Relaxed structures: Hf3TiO8

In Hf3TiO8, every Ti atom was replaced by V, Zr or W. Each began in the structure of Hf3TiO8, and the atoms and the lattice relaxed within its symmetry.

Hf3VO8 (P-4m2), spin-polarized, unstable to distortion according to a learned potential, relaxed in r2SCAN (VASP):
{"group": "P-4m2", "cell": {"a": 3.509, "c": 10.27}, "sites": [["Hf", "1a", 0, 0, 0], ["Hf", "2f", 0.5, 0.5, 0.2547], ["O", "2g", 0, 0.5, 0.0993], ["O", "2g", 0, 0.5, 0.3527], ["O", "2g", 0, 0.5, 0.5879], ["O", "2g", 0, 0.5, 0.8446], ["V", "1d", 0, 0, 0.5]]}
